Crystal record: Cd3Hg3Be2Se8 (Cm)

Cd3Hg3Be2Se8 was derived from Hg3ZnTe4 (R3m; itself made from HgTe by substitution) by replacing Zn by Be, then replacing Te by Se, then replacing 50% of the Hg by Cd in an ordered pattern.

r2SCAN: meta-GGA DFT (VASP), gave the structure
HSE06: hybrid DFT (VASP), at the r2SCAN geometry

Computing times, on virtual CPUs of a shared AMD EPYC server
Method | k-points | One run
r2SCAN (VASP) | 6×4×6 | not given
r2SCAN (GPAW) | 6×4×6 | 33 min on 8 CPUs
TASK (VASP) | 6×4×6 | not given
HSE06 (VASP) | 3×2×3 | not given
SCAN0 (VASP) | 3×2×3 | not given
One run is the wall time to compute the 16-atom cell from scratch, at fixed geometry with those k-points, plus any analysis of its bands, orbitals and charges, which differs between methods.

A machine-learned potential finds that this structure, once disturbed, distorts and gains at least 26 meV per atom. Spin-orbit coupling is left out of the properties listed below, though the crystal holds Hg.

data_Cd3Hg3Be2Se8
_symmetry_space_group_name_H-M 'Cm'
_symmetry_Int_Tables_number 8
_cell_length_a 27.954
_cell_length_b 4.171
_cell_length_c 7.198
_cell_angle_alpha 90
_cell_angle_beta 94.78
_cell_angle_gamma 90
loop_
_atom_site_label
_atom_site_fract_x
_atom_site_fract_y
_atom_site_fract_z
Be1 0.3736 0 0.1247
Be2 0.8735 0 0.6273
Se1 0.896 0 0.9661
Se2 0.3945 0 0.4651
Se3 0.2952 0 0.0981
Se4 0.7949 0 0.6011
Se5 0.1632 0 0.7227
Se6 0.6617 0 0.2198
Se7 0.5277 0 0.8404
Se8 0.0309 0 0.3423
Cd1 0.9911 0 0.9989
Hg1 0.4886 0 0.4886
Cd2 0.2572 0 0.7536
Hg2 0.7556 0 0.2526
Hg3 0.6213 0 0.8707
Cd3 0.1252 0 0.3779

Property | Method and value
Band gap (eV) | r2SCAN gives 0.56, HSE06 gives 1.06
Volume per atom (Å³) | r2SCAN gives 26.14
Harmonic-mean electron mass (m_e) | r2SCAN gives 0.072
Harmonic-mean hole mass (m_e) | r2SCAN gives 0.18

In r2SCAN the gap is direct in this ordered cell; the valence edge is mainly Se p; the conduction edge is mainly Se s and Hg s. SCAN0 typically makes a semiconductor's gap 0.7 eV too wide. The hybrid SCAN0 in the program VASP disagrees on the band gap, giving 1.76 eV. Local-orbital PBEsol+D3(BJ) in the program GPAW disagrees on the band gap, giving 0.08 eV.

At 0 K, the machine-learned potential MACE-MPA-0 finds no imaginary vibration in a supercell of 32 atoms.